SbCr2AlO6 (R3)

SbCr2AlO6 was built from ScCr2AlO6 (R3) by replacing Sc by Sb.

How was it computed?
Our DFT code relaxed the cell in HSE06, with our DFT code's soft PAW datasets, plane waves to 420 eV, Gaussian smearing of 0.02 eV, and energies, forces and stresses corrected to twice the k-points along each axis by r2SCAN's change. A copy was also relaxed with r2SCAN (our DFT code).

Computing times, on virtual CPUs of a shared AMD EPYC server
Method | k-points | One run
HSE06 (our DFT code) | 3×3×3 | 63 s on 1 CPU
r2SCAN (our DFT code) | 7×7×7 | 2.2 min on 1 CPU
r2SCAN+rVV10 (our DFT code) | 7×7×7 | 80 s on 1 CPU
TASK (VASP) | 7×7×7 | not given
HSEsol (our DFT code) | 3×3×3 | 60 s on 1 CPU
PBEsol+DMFT (w2dynamics) | 8×8×8 | not given
One run is the wall time to compute the 10-atom cell from scratch, at fixed geometry with those k-points, plus any analysis of its bands, orbitals and charges, which differs between methods. Semilocal runs correct the energies, forces and stresses of HSE06 (our DFT code) and HSEsol (our DFT code) for a coarse k-mesh, and a single run's time leaves them out. DMFT's k-points and times are for primitive cells, which can have fewer atoms, and one run covers its bands and all the iterations of its loop.

Spin-orbit coupling is left out of the properties listed below, though the crystal holds Sb. The HSE06 k-mesh is coarse, which can put its gap about 0.05 eV off. Bulk SbCr2AlO6 was computed with parallel spins. At its relaxed geometry under PBEsol, the lower of two antiparallel starts ends within 15 meV per magnetic atom, so the true order is left open.

Where are the atoms?
The crystal is trigonal (R3). Its primitive cell in JSON:
{"lattice_angstrom": [[-4.5606, -1.4857, 2.5733], [-4.5606, 2.9714, 0.0], [-4.5606, -1.4857, -2.5733]], "species": ["O", "O", "O", "O", "O", "O", "Al", "Sb", "Cr", "Cr"], "fractional": [[0.3584, 0.9102, 0.5508], [0.9102, 0.5508, 0.3584], [0.5508, 0.3584, 0.9102], [0.7935, 0.1144, 0.4408], [0.1144, 0.4408, 0.7935], [0.4408, 0.7935, 0.1144], [0.5089, 0.5089, 0.5089], [0.9864, 0.9864, 0.9864], [0.7107, 0.7107, 0.7107], [0.2018, 0.2018, 0.2018]]}

What does the calculation predict?
Property | HSE06 | r2SCAN
Band gap (eV) | 2.63 | 1.50
Formation energy (eV/atom) | −2.061 | −2.178
Spin moment per atom (μB) | 0.60 | 0.60
Volume per atom (Å³) | 10.46 | 10.53

Local-orbital WC in the program SIESTA disagrees on the band gap, giving 0.83 eV. Dynamical mean-field theory (PBEsol+DMFT in w2dynamics; U = 5.7 eV and J = 0.7 eV on Cr d; a static U of 8 eV on O p and 2 eV on Sb p) describes the paramagnet at 600 K. Such results depend on U and J, and a gap is typically 0.6 eV off. The paramagnet is an insulator, whose states are 50% Cr d just below the gap and 83% just above. It has a gap of about 2.5 eV and unscreened d moments of up to 2.9 μB.

What is known of its stability?
At 0 K, PBEsol in our DFT code finds no imaginary vibration at the zone centre.